Crystal record: Ag4Bi3Sb (P-6m2)

This crystal was built from Pd4Bi3Sb (P-6m2; itself made from BiPd by substitution) by replacing Pd by Ag.

PBEsol: plane-wave DFT (VASP), gave the structure
MACE-MPA-0: machine-learned potential, relaxed for itself

Computing times, on virtual CPUs of a shared server
Method | k-points | One run
PBEsol (VASP) | 11×11×4 | 4 min on 1 CPU
r2SCAN (VASP) | 11×11×4 | 8.5 min on 4 CPUs
MACE-MPA-0 | n/a | under 1 s on 1 CPU
One run is the wall time to compute the 8-atom cell from scratch, at fixed geometry with those k-points, plus any analysis of its bands, orbitals and charges, which differs between methods.

The density of states is a broadened average over interpolated bands, and can be 20% or more from the value at the Fermi level itself.

Method | Formation energy (eV/atom) | Volume per atom (Å³) | Bulk modulus (GPa) | Density of states at E_F (states/eV per atom)
PBEsol | 0.069 | 24.33 | n/a | 0.44
MACE-MPA-0 | 0.064 | 25.93 | 52 | n/a

It has no band gap in PBEsol, and the states at the Fermi level are mainly Bi p and Ag d.

At 0 K, MACE-MPA-0 finds no imaginary vibration in a supercell of 32 atoms. In PBEsol it is unstable against its elements.

The crystal is hexagonal, P-6m2 (No. 187), with a = 4.498 Å, c = 11.110 Å. Its sites are Ag 2i (2/3, 1/3, 0.1262), 2i (2/3, 1/3, 0.3782); Sb 1b (0, 0, 1/2); Bi 1a (0, 0, 0), 2h (1/3, 2/3, 0.2516).